Computed properties of V2Al (I4/mmm)

The starting structure is a calculated one from the Open Quantum Materials Database.

How was it computed?
Structure relaxed by r2SCAN in our DFT code. Relaxed separately: the hybrid HSE06 (our DFT code).

Computing times, on virtual CPUs of a shared AMD EPYC server
Method | k-points | One run
r2SCAN (our DFT code) | 11×11×11 | 22 s on 1 CPU
MS-PBEl (VASP) | 11×11×11 | not given
r2SCAN+D3(BJ) (our DFT code) | 11×11×11 | 14 s on 1 CPU
HSE06 (our DFT code) | 9×9×9 | 47 s on 2 CPUs
HSEsol (our DFT code) | 9×9×9 | 35 s on 2 CPUs
RPA@r2SCAN (VASP) | n/a | not given
PBEsol+DMFT (w2dynamics) | 18×18×18 | not given
One run is the wall time to compute the 3-atom cell from scratch, at fixed geometry with those k-points, plus any analysis of its bands, orbitals and charges, which differs between methods. The RPA's time for a cell covers about twenty starts of its program, on the primitive cell and several k-meshes, which count as one run. DMFT's k-points and times are for primitive cells, which can have fewer atoms, and one run covers its bands and all the iterations of its loop.

The plasma energy is the unscreened one, from the bands' slopes on the Fermi surface, which was sampled on a fine grid of its own, and not on the k-mesh. It is not the plasmon's energy, which is shifted by transitions between bands. Among metals that have been measured, Drude fits to optical data mostly come within 10% of such values for simple and noble metals. They are up to about 40% lower for transition metals and their compounds, and lower still for strongly correlated ones. The mean over directions is a root mean square, and can be far from the value in any one direction: here the values in the basal plane and along c differ by a factor of up to 2.2. The resistivity is only the part that phonons cause in a perfect, ordered crystal, by the Boltzmann equation with harmonic phonons and no thermal expansion. In tests, half of 74 compounds measured 1.1 to 2 times r2SCAN's value, or 1.2 to 2.1 times PBEsol's, in part from their defects. A quarter measured more, carbides often several times as much, and a few about a third less than was computed. The mean over directions is the inverse of the mean conductivity, and is near a polycrystal's value. HSE06 tends to make a metal's bands too wide and its moments too large, so a GGA is often nearer to measurement.

Where are the atoms?
data_V2Al
_symmetry_space_group_name_H-M 'I4/mmm'
_symmetry_Int_Tables_number 139
_cell_length_a 3.11
_cell_length_b 3.11
_cell_length_c 8.699
_cell_angle_alpha 90
_cell_angle_beta 90
_cell_angle_gamma 90
loop_
_atom_site_label
_atom_site_fract_x
_atom_site_fract_y
_atom_site_fract_z
Al1 0 0 0
V1 0 0 0.3167

What does the calculation predict?
Formation energy (eV/atom): r2SCAN gives −0.228, HSE06 gives −0.277
Volume per atom (Å³): r2SCAN gives 14.02, HSE06 gives 13.89
Resistivity from phonons at 300 K (mean over directions), in μΩ cm: r2SCAN gives 28.3
Drude plasma energy (mean over directions), in eV: r2SCAN gives 4.13

It has no band gap in r2SCAN, and the states at the Fermi level are mainly V d. It has none in HSE06 or HSEsol either. Dynamical mean-field theory (PBEsol+DMFT in w2dynamics; U = 4.9 eV and J = 0.64 eV on V d) describes the paramagnet at 600 K. Such results depend on U and J. The paramagnet is a Fermi liquid. It has a mass enhancement of 1.3 and no large unscreened d moment.

What is known of its stability?
At 0 K, r2SCAN finds no imaginary vibration in a supercell of 192 atoms. The RPA's numerical error is about 5 meV per atom in a crystal with a clear gap and 15 in one without, or at times three times that, so it doesn't resolve smaller differences. In RPA@r2SCAN (VASP), at the r2SCAN geometry, this crystal's formation energy from the elements is −0.204 eV/atom.